Relaxed structures: Ir2PtNiSi4

The amount of Ga in Ir2PtNiSi4 was varied, by putting it in place of one Si atom (site 4 of 4) in cells of 32, 16 and 8 atoms. In each cell the atoms and the lattice relaxed.

Ga substituting for Si (site 4 of 4) in Ir2PtNiSi4 (Pm), 6.25% Ga, relaxed in PBE (VASP):
32
Lattice="-5.4403 0 -6.0633 5.4401 0 -6.064 5.4402 -6.9478 -0.0004" pbc="T T T"
Ir 2.716 -5.227 -10.307
Ir 2.687 -1.78 -10.251
Si 0.981 0 -9.649
Si 0.987 -3.451 -9.502
Si 4.501 -5.235 -8.635
Si -0.939 -1.713 -8.634
Si 4.504 -1.741 -8.619
Pt 2.733 -3.491 -7.852
Pt -2.792 0 -7.928
Pt 2.705 0 -7.861
Ni 0.034 0 -7.372
Ni -0.002 -3.455 -7.278
Ni 5.438 -3.492 -7.278
Si 1.73 -5.233 -6.492
Si 7.148 -5.213 -6.503
Si -3.711 -1.715 -6.491
Si 1.708 -1.735 -6.503
Si -1.754 -3.472 -5.595
Si 3.687 -3.476 -5.596
Ga -1.636 0 -5.59
Si 3.782 0 -5.579
Ir -0.026 -5.133 -4.904
Ir 5.431 -5.067 -4.863
Ir -0.009 -1.881 -4.863
Ir 5.414 -1.815 -4.904
Ir 2.687 -5.168 -4.187
Ir 2.716 -1.721 -4.244
Si 0.92 0 -3.604
Si 0.987 -3.497 -3.439
Si 4.504 -5.207 -2.555
Pt 2.733 -3.456 -1.789
Ni -0.028 0 -1.238

Ga substituting for Si (site 4 of 4) in Ir2PtNiSi4 (Pm), 12.5% Ga, relaxed in PBE (VASP):
16
Lattice="-5.4604 3.4597 -0.012 5.4604 3.4597 0.012 -0.0137 3.4597 -6.1025" pbc="T T T"
Si 3.736 6.919 -5.697
Ga -1.703 6.919 -5.572
Ir -0.026 5.046 -4.903
Ir -0.026 8.793 -4.903
Ir -2.774 5.046 -4.227
Ir 2.687 5.333 -4.215
Si 0.866 6.919 -3.572
Si 1.095 3.46 -3.524
Si -0.961 5.131 -2.589
Si 4.5 5.248 -2.577
Pt -2.811 3.46 -1.822
Pt 2.753 3.46 -1.818
Ni 0.043 3.46 -1.26
Ni -0.027 6.919 -1.291
Si 1.729 1.722 -0.413
Si 1.729 5.198 -0.413

Ga substituting for Si (site 4 of 4) in Ir2PtNiSi4 (Pm), 25% Ga, relaxed in PBE (VASP):
8
Lattice="0 -3.4196 0 -5.5053 0 -0.0325 -0.0366 0 -6.2005" pbc="T T T"
Ga -1.728 0 -5.792
Ir -5.528 -1.71 -4.965
Ir -2.823 -1.71 -4.279
Si -4.525 0 -3.611
Si -1 -1.71 -2.648
Pt -2.815 0 -1.878
Ni -5.492 0 -1.376
Si -3.763 -1.71 -0.415

Ga substituting for Si (site 4 of 4) in Ir2PtNiSi4 (Pm), 25% Ga, relaxed in r2SCAN (GPAW):
8
Lattice="0 -3.3937 0 -5.4753 0 -0.0277 -0.0311 0 -6.1625" pbc="T T T"
Ga -1.713 0 -5.751
Ir -5.49 -1.697 -4.939
Ir -2.799 -1.697 -4.252
Si -4.502 0 -3.584
Si -0.983 -1.697 -2.64
Pt -2.805 0 -1.854
Ni -5.473 0 -1.365
Si -3.737 -1.697 -0.404
